Relaxed structures: Hf2Cu2Ga

In Hf2Cu2Ga, one Ga atom in 6 was replaced by Li, Ge or Sn. All runs used one cell of 30 atoms, in which the atoms and the lattice relaxed.

Li substituting for Ga in Hf2Cu2Ga (P4/mbm), 1 in 6, relaxed in r2SCAN:
{"group": "P4/m", "cell": {"a": 6.554, "c": 11.486}, "sites": [["Cu", "4j", 0.1293, 0.3686, 0], ["Cu", "8l", 0.1297, 0.3698, 0.3341], ["Ga", "1c", 0.5, 0.5, 0], ["Ga", "2g", 0, 0, 0.3246], ["Ga", "2h", 0.5, 0.5, 0.3353], ["Hf", "4k", 0.1691, 0.6704, 0.5], ["Hf", "8l", 0.1727, 0.6658, 0.1675], ["Li", "1a", 0, 0, 0]]}

Li substituting for Ga in Hf2Cu2Ga (P4/mbm), 1 in 6, relaxed in PBEsol:
{"group": "P4/m", "cell": {"a": 6.524, "c": 11.405}, "sites": [["Cu", "4j", 0.1295, 0.3685, 0], ["Cu", "8l", 0.1299, 0.3696, 0.334], ["Ga", "1c", 0.5, 0.5, 0], ["Ga", "2g", 0, 0, 0.3249], ["Ga", "2h", 0.5, 0.5, 0.3359], ["Hf", "4k", 0.1683, 0.6706, 0.5], ["Hf", "8l", 0.1722, 0.6657, 0.1675], ["Li", "1a", 0, 0, 0]]}

Ge substituting for Ga in Hf2Cu2Ga (P4/mbm), 1 in 6, relaxed in r2SCAN:
{"group": "P4/m", "cell": {"a": 6.506, "c": 11.609}, "sites": [["Cu", "4j", 0.1319, 0.3712, 0], ["Cu", "8l", 0.1304, 0.3689, 0.3333], ["Ga", "1c", 0.5, 0.5, 0], ["Ga", "2g", 0, 0, 0.336], ["Ga", "2h", 0.5, 0.5, 0.3329], ["Ge", "1a", 0, 0, 0], ["Hf", "4k", 0.17, 0.6686, 0.5], ["Hf", "8l", 0.1691, 0.6693, 0.1674]]}

Ge substituting for Ga in Hf2Cu2Ga (P4/mbm), 1 in 6, relaxed in PBEsol:
{"group": "P4/m", "cell": {"a": 6.47, "c": 11.545}, "sites": [["Cu", "4j", 0.132, 0.371, 0], ["Cu", "8l", 0.1306, 0.3689, 0.3333], ["Ga", "1c", 0.5, 0.5, 0], ["Ga", "2g", 0, 0, 0.3361], ["Ga", "2h", 0.5, 0.5, 0.3328], ["Ge", "1a", 0, 0, 0], ["Hf", "4k", 0.1701, 0.6686, 0.5], ["Hf", "8l", 0.169, 0.6695, 0.1672]]}

Sn substituting for Ga in Hf2Cu2Ga (P4/mbm), 1 in 6, relaxed in r2SCAN:
{"group": "P4/m", "cell": {"a": 6.558, "c": 11.57}, "sites": [["Cu", "4j", 0.1356, 0.378, 0], ["Cu", "8l", 0.1293, 0.3688, 0.3343], ["Ga", "1c", 0.5, 0.5, 0], ["Ga", "2g", 0, 0, 0.3369], ["Ga", "2h", 0.5, 0.5, 0.3347], ["Hf", "4k", 0.1703, 0.6681, 0.5], ["Hf", "8l", 0.1716, 0.6656, 0.1696], ["Sn", "1a", 0, 0, 0]]}

Sn substituting for Ga in Hf2Cu2Ga (P4/mbm), 1 in 6, relaxed in PBEsol:
{"group": "P4/m", "cell": {"a": 6.53, "c": 11.471}, "sites": [["Cu", "4j", 0.1357, 0.3778, 0], ["Cu", "8l", 0.1295, 0.3688, 0.3343], ["Ga", "1c", 0.5, 0.5, 0], ["Ga", "2g", 0, 0, 0.3366], ["Ga", "2h", 0.5, 0.5, 0.3349], ["Hf", "4k", 0.1697, 0.668, 0.5], ["Hf", "8l", 0.1714, 0.6654, 0.1695], ["Sn", "1a", 0, 0, 0]]}
